Relaxed structures: RuTe2

Films of RuTe2 with (001) faces were cut to different thicknesses. Each has the bulk's composition, and bare surfaces. The in-plane lattice was held at the bulk's, and all atoms relaxed.

The (001) surface of RuTe2 (Pa-3), 6.4 Å film, relaxed in r2SCAN (VASP):
12
Lattice="6.4401 0 0 0 6.4401 0 0 0 17.8218" pbc="T T F"
Te 5.562 2.327 6.524
Te 4.098 5.547 6.524
Ru 6.38 0.048 7.482
Ru 3.281 3.268 7.482
Te 2.385 0.845 8.035
Te 0.835 4.065 8.035
Te 5.605 0.845 9.787
Te 4.055 4.065 9.787
Ru 3.159 0.048 10.34
Ru 0.061 3.268 10.34
Te 2.342 2.327 11.298
Te 0.878 5.547 11.298

The (001) surface of RuTe2 (Pa-3), 6.4 Å film, relaxed in PBEsol (VASP):
12
Lattice="6.3749 0 0 0 6.3749 0 0 0 17.8218" pbc="T T F"
Te 5.483 2.295 6.544
Te 4.079 5.482 6.544
Ru 6.315 0.044 7.495
Ru 3.247 3.231 7.495
Te 2.349 0.849 8.041
Te 0.838 4.037 8.041
Te 5.537 0.849 9.781
Te 4.026 4.037 9.781
Ru 3.128 0.044 10.326
Ru 0.06 3.231 10.326
Te 2.296 2.295 11.277
Te 0.892 5.482 11.277

The (001) surface of RuTe2 (Pa-3), 9.6 Å film, relaxed in r2SCAN (VASP):
18
Lattice="6.4401 0 0 0 6.4401 0 0 0 21.0096" pbc="T T F"
Te 5.575 2.323 6.499
Te 4.085 5.543 6.499
Ru 6.387 0.04 7.434
Ru 3.274 3.26 7.434
Te 2.402 0.825 8.047
Te 0.818 4.045 8.047
Te 5.614 0.831 9.704
Te 4.046 4.051 9.704
Ru 3.22 0 10.505
Ru 0 3.22 10.505
Te 2.394 2.389 11.306
Te 0.826 5.609 11.306
Te 5.622 2.395 12.962
Te 4.038 5.615 12.962
Ru 3.167 3.181 13.576
Ru 0.054 6.401 13.576
Te 2.355 0.898 14.511
Te 0.865 4.118 14.511

The (001) surface of RuTe2 (Pa-3), 9.6 Å film, relaxed in PBEsol (VASP):
18
Lattice="6.3749 0 0 0 6.3749 0 0 0 21.0096" pbc="T T F"
Te 5.496 2.269 6.536
Te 4.067 5.456 6.536
Ru 6.327 0.014 7.463
Ru 3.235 3.201 7.463
Te 2.371 0.806 8.08
Te 0.817 3.993 8.08
Te 5.549 0.832 9.705
Te 4.014 4.019 9.705
Ru 3.187 0 10.505
Ru 0 3.187 10.505
Te 2.361 2.356 11.304
Te 0.826 5.543 11.304
Te 5.558 2.382 12.93
Te 4.004 5.569 12.93
Ru 3.14 3.174 13.547
Ru 0.047 6.361 13.547
Te 2.308 0.919 14.473
Te 0.879 4.106 14.473

The (001) surface of RuTe2 (Pa-3), 12.8 Å film, relaxed in r2SCAN (VASP):
24
Lattice="6.4401 0 0 0 6.4401 0 0 0 24.1975" pbc="T T F"
Te 5.578 2.328 6.485
Te 4.082 5.548 6.485
Ru 6.386 0.042 7.42
Ru 3.274 3.262 7.42
Te 2.399 0.83 8.034
Te 0.822 4.05 8.034
Te 5.617 0.833 9.687
Te 4.043 4.053 9.687
Ru 3.221 0 10.476
Ru 6.439 3.221 10.476
Te 2.403 2.408 11.307
Te 0.817 5.628 11.307
Te 5.623 2.408 12.891
Te 4.037 5.628 12.891
Ru 0.001 0 13.721
Ru 3.219 3.221 13.721
Te 2.397 0.833 14.51
Te 0.823 4.053 14.51
Te 5.619 0.83 16.164
Te 4.042 4.05 16.164
Ru 3.166 0.042 16.778
Ru 0.054 3.262 16.778
Te 2.358 2.328 17.712
Te 0.862 5.548 17.712

The (001) surface of RuTe2 (Pa-3), 12.8 Å film, relaxed in PBEsol (VASP):
24
Lattice="6.3749 0 0 0 6.3749 0 0 0 24.1975" pbc="T T F"
Te 5.501 2.289 6.534
Te 4.061 5.476 6.534
Ru 6.325 0.03 7.457
Ru 3.237 3.217 7.457
Te 2.366 0.824 8.082
Te 0.821 4.012 8.082
Te 5.55 0.841 9.701
Te 4.012 4.028 9.701
Ru 3.186 0.009 10.49
Ru 0.001 3.196 10.49
Te 2.372 2.382 11.324
Te 0.815 5.57 11.324
Te 5.559 2.382 12.874
Te 4.003 5.57 12.874
Ru 6.373 0.009 13.707
Ru 3.189 3.196 13.707
Te 2.363 0.841 14.496
Te 0.825 4.028 14.496
Te 5.553 0.824 16.116
Te 4.009 4.012 16.116
Ru 3.138 0.03 16.74
Ru 0.05 3.217 16.74
Te 2.314 2.289 17.663
Te 0.874 5.476 17.663
